Relaxed structures: Ag4CuAl5

The amount of Cd in Ag4CuAl5 was varied, by putting it in place of one Ag atom (site 1 of 2) in cells of 30 and 10 atoms. In each cell the atoms and the lattice relaxed.

Cd substituting for Ag (site 1 of 2) in Ag4CuAl5 (P-6m2), 8.33% Cd, relaxed in PBEsol (GPAW):
{"group": "P31m", "cell": {"a": 5.033, "c": 21.699}, "sites": [["Ag", "1a", 0, 0, 0.1913], ["Ag", "1a", 0, 0, 0.3956], ["Ag", "1a", 0, 0, 0.81], ["Ag", "2b", "1/3", "2/3", 0.1912], ["Ag", "2b", "1/3", "2/3", 0.3941], ["Ag", "2b", "1/3", "2/3", 0.6022], ["Ag", "2b", "1/3", "2/3", 0.8113], ["Al", "3c", 0, 0.3328, 0.2931], ["Al", "3c", 0, 0.333, 0.9124], ["Al", "3c", 0, 0.3333, 0.0897], ["Al", "3c", 0, 0.3394, 0.7082], ["Al", "3c", 0, 0.3397, 0.4966], ["Cd", "1a", 0, 0, 0.6022], ["Cu", "1a", 0, 0, 0.001], ["Cu", "2b", "1/3", "2/3", 0.0011]]}

Cd substituting for Ag (site 1 of 2) in Ag4CuAl5 (P-6m2), 25% Cd, relaxed in PBEsol (GPAW):
10
Lattice="2.8708 0 0 -1.4354 2.4862 0 0 0 22.8445" pbc="T T T"
Cu 1.435 0.829 0.113
Al 0 0 2.059
Ag 1.435 0.829 4.281
Al 0 0 6.525
Ag 1.435 0.829 8.753
Al 0 0 11.08
Cd 1.435 0.829 13.766
Al 0 0 16.445
Ag 1.435 0.829 18.777
Al 0 0 21.001
